Monoclinic Rb2Cd8As3P3 from first principles

This crystal was derived from RbCd4As3 (R-3m) by replacing 50% of the As by P in an ordered pattern.

Structure relaxed by PBE in the program VASP. Relaxed separately: the machine-learned potential SevenNet-l3i5.

Computing times, on virtual CPUs of a shared server
Method | k-points | One run
PBE (VASP) | 7×4×3 | 2.3 min on 8 CPUs
SCAN (VASP) | 7×4×3 | 7.6 min on 16 CPUs
SevenNet-l3i5 | n/a | under 1 s on 1 CPU
One run is the wall time to compute the 16-atom cell from scratch, at fixed geometry with those k-points, plus any analysis of its bands, orbitals and charges, which differs between methods.

The density of states is a broadened average over interpolated bands, and can be 20% or more from the value at the Fermi level itself. The orbitals' densities at the program's own Fermi level add up to more than the PBE density of states. Two such values in three are over 10% too low, and some by half. The formation energy's elemental references include orthorhombic P.

{"space_group": "P2/m (No. 10)", "abc_angstrom": [7.778, 4.488, 12.7], "angles": [90, 101.72, 90], "sites": [["As", "2m", 0.2295, 0, 0.6927], ["P", "2n", 0.2662, 0.5, 0.301], ["As", "1a", 0, 0, 0], ["P", "1e", 0.5, 0.5, 0], ["Rb", "1f", 0, 0.5, 0.5], ["Rb", "1g", 0.5, 0, 0.5], ["Cd", "2m", 0.093, 0, 0.2587], ["Cd", "2n", 0.5811, 0.5, 0.2624], ["Cd", "2m", 0.6904, 0, 0.0914], ["Cd", "2n", 0.2041, 0.5, 0.0911]]}

Property | Method and value
Formation energy (eV/atom) | PBE gives −0.219, SevenNet-l3i5 gives −0.223
Volume per atom (Å³) | PBE gives 27.13, SevenNet-l3i5 gives 27.48
Bulk modulus (GPa) | SevenNet-l3i5 gives 30
Density of states within 0.4 eV of E_F (states/eV per atom) | PBE gives 0.06

It has no band gap in PBE.

At 0 K, SevenNet-l3i5 finds a vibration that is very soft or unstable. Its PBE energy of mixing from RbCd4As3 and RbCd4P3 in the R-3m structure is +3 meV/atom.